Relaxed structures: FeTe2

Films of FeTe2 with (010) faces were cut to different thicknesses. Each has the bulk's composition, and bare surfaces. The in-plane lattice was held at the bulk's, and all atoms relaxed.

FeTe2 (Pnnm), relaxed in LDA (VASP):
{"group": "Pnnm", "cell": {"a": 5.148, "b": 6.126, "c": 3.809}, "sites": [["Fe", "2a", 0, 0, 0], ["Te", "4g", 0.2286, 0.3599, 0]]}

The (010) surface of FeTe2 (Pnnm), 6.1 Å film, relaxed in LDA (VASP) (doubtful):
6
Lattice="3.8089 0 0 0 5.1477 0 0 0 17.7508" pbc="T T F"
Te 1.904 3.848 6.386
Fe 0 5.066 7.477
Te 1.904 1.381 8.133
Te 0 3.955 9.618
Fe 1.904 2.493 10.274
Te 0 1.274 11.365

The (010) surface of FeTe2 (Pnnm), 9.1 Å film, relaxed in LDA (VASP) (doubtful):
9
Lattice="3.8089 0 0 0 5.1477 0 0 0 20.7981" pbc="T T F"
Te 1.904 3.913 6.388
Fe 0 5.109 7.451
Te 1.904 1.444 8.133
Te 0 3.971 9.543
Fe 1.904 2.574 10.399
Te 0 1.177 11.255
Te 1.904 3.704 12.665
Fe 0 0.038 13.347
Te 1.904 1.235 14.41

The (010) surface of FeTe2 (Pnnm), 12.2 Å film, relaxed in LDA (VASP) (doubtful):
12
Lattice="3.8089 0 0 0 5.1477 0 0 0 23.8453" pbc="T T F"
Te 1.904 3.87 6.366
Fe 0 5.08 7.437
Te 1.904 1.403 8.124
Te 0 3.948 9.524
Fe 1.904 2.565 10.384
Te 0 1.151 11.253
Te 1.904 3.725 12.592
Fe 0 5.139 13.461
Te 1.904 1.375 14.321
Te 0 3.977 15.722
Fe 1.904 2.506 16.409
Te 0 1.296 17.479

The (010) surface of FeTe2 (Pnnm), 15.2 Å film, relaxed in LDA (VASP) (doubtful):
15
Lattice="3.8089 0 0 0 5.1477 0 0 0 26.8926" pbc="T T F"
Te 1.904 3.893 6.352
Fe 0 5.1 7.429
Te 1.904 1.423 8.111
Te 0 3.965 9.513
Fe 1.904 2.583 10.378
Te 0 1.172 11.241
Te 1.904 3.744 12.577
Fe 0 0 13.446
Te 1.904 1.403 14.315
Te 0 3.976 15.652
Fe 1.904 2.565 16.514
Te 0 1.182 17.379
Te 1.904 3.725 18.781
Fe 0 0.048 19.464
Te 1.904 1.255 20.54
